Trigonal BaYPd2P2 from first principles

This crystal was modelled from BaLaPd2P2 (P-3m1) by replacing La by Y.

Our DFT code relaxed the cell in r2SCAN, with our DFT code's soft PAW datasets, plane waves to 500 eV, Gaussian smearing of 0.1 eV. A copy was also relaxed with the hybrid HSE06 (our DFT code).

Computing times, on virtual CPUs of a shared AMD EPYC server
Method | k-points | One run
r2SCAN (our DFT code) | 11×11×5 | 52 s on 1 CPU
revTPSS (VASP) | 11×11×5 | not given
HSE06 (our DFT code) | 9×9×4 | 35 s on 4 CPUs
One run is the wall time to compute the 6-atom cell from scratch, at fixed geometry with those k-points, plus any analysis of its bands, orbitals and charges, which differs between methods.

The formation energy's elemental references include orthorhombic P. The plasma energy is the unscreened one, from the bands' slopes on the Fermi surface, which was sampled on a fine grid of its own, and not on the k-mesh. It is not the plasmon's energy, which is shifted by transitions between bands. Among metals that have been measured, Drude fits to optical data mostly come within 10% of such values for simple and noble metals. They are up to about 40% lower for transition metals and their compounds, and lower still for strongly correlated ones. The mean over directions is a root mean square, and can be far from the value in any one direction: here the values in the basal plane and along c differ by a factor of up to 8.4. In so anisotropic a metal, the value for the direction that conducts least is rough, and can be off twofold or more. The resistivity is only the part that phonons cause in a perfect, ordered crystal, by the Boltzmann equation with harmonic phonons and no thermal expansion. In tests, half of 74 compounds measured 1.1 to 2 times r2SCAN's value, or 1.2 to 2.1 times PBEsol's, in part from their defects. A quarter measured more, carbides often several times as much, and a few about a third less than was computed. The mean over directions is the inverse of the mean conductivity, and is near a polycrystal's value. HSE06 tends to make a metal's bands too wide and its moments too large, so a GGA is often nearer to measurement.

The crystal is trigonal, P-3m1 (No. 164), with a = 4.185 Å, c = 8.500 Å. Its sites are P 2d (2/3, 1/3, 0.283); Pd 2d (1/3, 2/3, 0.279); Ba 1a (0, 0, 0); Y 1b (0, 0, 1/2).

Method | Formation energy (eV/atom) | Volume per atom (Å³) | Resistivity from phonons at 300 K (mean over directions), in μΩ cm | Drude plasma energy (mean over directions), in eV
r2SCAN | −1.272 | 21.49 | 21.2 | 3.73
HSE06 | −1.320 | 21.35 | n/a | n/a

It has no band gap in r2SCAN. It has none in HSE06 either.

At 0 K, r2SCAN finds no imaginary vibration in a supercell of 192 atoms.